Relaxed structures: K2MnI5

One point defect at a time was put into K2MnI5: K vacancy; Mn vacancy; I vacancy (1-fold site). The perfect cell has 32 atoms. Its lattice was held, and the atoms relaxed.

K2MnI5 (I4mm), spin-polarized, relaxed in r2SCAN:
{"group": "I4mm", "cell": {"a": 8.5, "c": 9.66}, "sites": [["I", "2a", 0, 0, 0.9301], ["I", "8c", 0.2223, 0.2223, 0.2553], ["K", "4b", 0, 0.5, 0.4994], ["Mn", "2a", 0, 0, 0.2068]]}

A neutral K vacancy in K2MnI5 (I4mm), 32-atom cell, spin-polarized, relaxed in r2SCAN:
{"group": "Fmm2", "cell": {"a": 17.0, "b": 17.0, "c": 19.32}, "sites": [["I", "8c", 0, 0.2477, 0.7825], ["I", "8d", 0.2361, 0, 0.5358], ["I", "16e", 0.1115, 0.1518, 0.6152], ["I", "16e", 0.1118, 0.1283, 0.1263], ["I", "16e", 0.1357, 0.111, 0.3698], ["I", "16e", 0.1428, 0.1127, 0.8803], ["K", "4a", 0, 0, 0.2507], ["K", "4a", 0, 0, 0.5125], ["K", "4a", 0, 0, 0.9919], ["K", "8b", 0.25, 0.25, 0.2501], ["K", "8b", 0.25, 0.25, 0.4977], ["Mn", "8c", 0, 0.24, 0.1446], ["Mn", "8d", 0.2465, 0, 0.3974]]}

A neutral K vacancy in K2MnI5 (I4mm), 32-atom cell, spin-polarized, relaxed in PBEsol:
{"group": "Fmm2", "cell": {"a": 16.643, "b": 16.643, "c": 18.821}, "sites": [["I", "8c", 0, 0.2479, 0.7826], ["I", "8d", 0.2357, 0, 0.5356], ["I", "16e", 0.1111, 0.1509, 0.6166], ["I", "16e", 0.1117, 0.1286, 0.1255], ["I", "16e", 0.1355, 0.111, 0.3704], ["I", "16e", 0.143, 0.1123, 0.8794], ["K", "4a", 0, 0, 0.2502], ["K", "4a", 0, 0, 0.5103], ["K", "4a", 0, 0, 0.9918], ["K", "8b", 0.25, 0.25, 0.2493], ["K", "8b", 0.25, 0.25, 0.4978], ["Mn", "8c", 0, 0.2403, 0.1454], ["Mn", "8d", 0.2464, 0, 0.3982]]}

A neutral Mn vacancy in K2MnI5 (I4mm), 32-atom cell, spin-polarized, relaxed in r2SCAN:
{"group": "I4mm", "cell": {"a": 12.021, "c": 19.32}, "sites": [["I", "2a", 0, 0, 0.0494], ["I", "2a", 0, 0, 0.467], ["I", "4b", 0, 0.5, 0.3109], ["I", "8d", 0, 0.2198, 0.886], ["I", "8d", 0, 0.2557, 0.344], ["I", "8d", 0, 0.2656, 0.6366], ["I", "8d", 0, 0.281, 0.1221], ["K", "8c", 0.2284, 0.2284, 0.5006], ["K", "8c", 0.2442, 0.2442, 0.7439], ["Mn", "2a", 0, 0, 0.9116], ["Mn", "4b", 0, 0.5, 0.1532]]}

A neutral Mn vacancy in K2MnI5 (I4mm), 32-atom cell, spin-polarized, relaxed in PBEsol:
{"group": "I4mm", "cell": {"a": 11.768, "c": 18.821}, "sites": [["I", "2a", 0, 0, 0.051], ["I", "2a", 0, 0, 0.4597], ["I", "4b", 0, 0.5, 0.3086], ["I", "8d", 0, 0.2208, 0.8856], ["I", "8d", 0, 0.2518, 0.3477], ["I", "8d", 0, 0.2669, 0.6323], ["I", "8d", 0, 0.2795, 0.1244], ["K", "8c", 0.2352, 0.2352, 0.4992], ["K", "8c", 0.2431, 0.2431, 0.7452], ["Mn", "2a", 0, 0, 0.9129], ["Mn", "4b", 0, 0.5, 0.155]]}

A neutral I vacancy (1-fold site) in K2MnI5 (I4mm), 32-atom cell, spin-polarized, relaxed in r2SCAN:
{"group": "I4mm", "cell": {"a": 12.021, "c": 19.32}, "sites": [["I", "2a", 0, 0, 0.5331], ["I", "4b", 0, 0.5, 0.2838], ["I", "8d", 0, 0.222, 0.8822], ["I", "8d", 0, 0.2226, 0.3704], ["I", "8d", 0, 0.2707, 0.1122], ["I", "8d", 0, 0.2728, 0.6299], ["K", "8c", 0.2354, 0.2354, 0.5045], ["K", "8c", 0.2425, 0.2425, 0.2447], ["Mn", "2a", 0, 0, 0.3946], ["Mn", "2a", 0, 0, 0.888], ["Mn", "4b", 0, 0.5, 0.1454]]}

A neutral I vacancy (1-fold site) in K2MnI5 (I4mm), 32-atom cell, spin-polarized, relaxed in PBEsol:
{"group": "I4mm", "cell": {"a": 11.768, "c": 18.821}, "sites": [["I", "2a", 0, 0, 0.5354], ["I", "4b", 0, 0.5, 0.2855], ["I", "8d", 0, 0.2228, 0.3705], ["I", "8d", 0, 0.2232, 0.8815], ["I", "8d", 0, 0.2717, 0.1126], ["I", "8d", 0, 0.2731, 0.6295], ["K", "8c", 0.2362, 0.2362, 0.5029], ["K", "8c", 0.2428, 0.2428, 0.2448], ["Mn", "2a", 0, 0, 0.3964], ["Mn", "2a", 0, 0, 0.8874], ["Mn", "4b", 0, 0.5, 0.1463]]}

A neutral I vacancy (1-fold site) in K2MnI5 (I4mm), 32-atom cell, spin-polarized, relaxed in r2SCAN+rVV10:
{"group": "I4mm", "cell": {"a": 11.961, "c": 18.568}, "sites": [["I", "2a", 0, 0, 0.5391], ["I", "4b", 0, 0.5, 0.2879], ["I", "8d", 0, 0.2229, 0.3712], ["I", "8d", 0, 0.223, 0.8801], ["I", "8d", 0, 0.2677, 0.1138], ["I", "8d", 0, 0.2732, 0.6277], ["K", "8c", 0.2391, 0.2391, 0.5027], ["K", "8c", 0.2435, 0.2435, 0.245], ["Mn", "2a", 0, 0, 0.3959], ["Mn", "2a", 0, 0, 0.8873], ["Mn", "4b", 0, 0.5, 0.1446]]}
